Zr7In (Fm-3m)

The starting structure is a calculated one from the Alexandria database (agm003261654).

How was it computed?
r2SCAN: meta-GGA DFT (our DFT code), gave the structure
HSE06: hybrid DFT (our DFT code), at the r2SCAN geometry
PBEsol: plane-wave DFT (our DFT code), relaxed for itself
PET-MAD-S 1.6: machine-learned potential, relaxed for itself

Computing times, on virtual CPUs of a shared AMD EPYC server
Method | k-points | One run
r2SCAN (our DFT code) | 7×7×7 | 35 s on 1 CPU
r2SCAN (VASP) | 7×7×7 | not given
PBEsol (our DFT code) | 7×7×7 | 14 s on 1 CPU
MS2 (VASP) | 7×7×7 | not given
MS-B86bl (VASP) | 7×7×7 | not given
HSE06 (our DFT code) | 6×6×6 | 33 s on 6 CPUs
PET-MAD-S 1.6 | n/a | under 1 s on 1 CPU
One run is the wall time to compute the 8-atom cell from scratch, at fixed geometry with those k-points, plus any analysis of its bands, orbitals and charges, which differs between methods.

HSE06 tends to make a metal's bands too wide and its moments too large, so a GGA is often nearer to measurement. The density of states is a broadened average over interpolated bands, and can be 20% or more from the value at the Fermi level itself.

Where are the atoms?
{"space_group": "Fm-3m (No. 225)", "abc_angstrom": [9.027, 9.027, 9.027], "angles": [90, 90, 90], "sites": [["Zr", "4a", 0, 0, 0], ["Zr", "24d", 0, 0.25, 0.25], ["In", "4b", 0, 0, 0.5]]}

What does the calculation predict?
Formation energy (eV/atom): r2SCAN gives −0.081, PBEsol gives −0.083, PET-MAD-S 1.6 gives −0.093
Volume per atom (Å³): r2SCAN gives 22.99, PBEsol gives 22.05, PET-MAD-S 1.6 gives 22.95
Bulk modulus (GPa): PBEsol gives 100
Density of states at E_F (states/eV per atom): r2SCAN gives 1.23, HSE06 gives 1.01, PBEsol gives 1.34
Shear modulus (GPa): PBEsol gives 38
Debye temperature from elasticity (K): PBEsol gives 275
Highest phonon at Γ (cm⁻¹): PBEsol gives 166, PET-MAD-S 1.6 gives 171

It has no band gap in r2SCAN, and the states at the Fermi level are mainly Zr d. It has none in HSE06 either.

What is known of its stability?
At 0 K, PBEsol finds no imaginary vibration in a supercell of 64 atoms, though PET-MAD-S 1.6 finds almost no stiffness against one strain.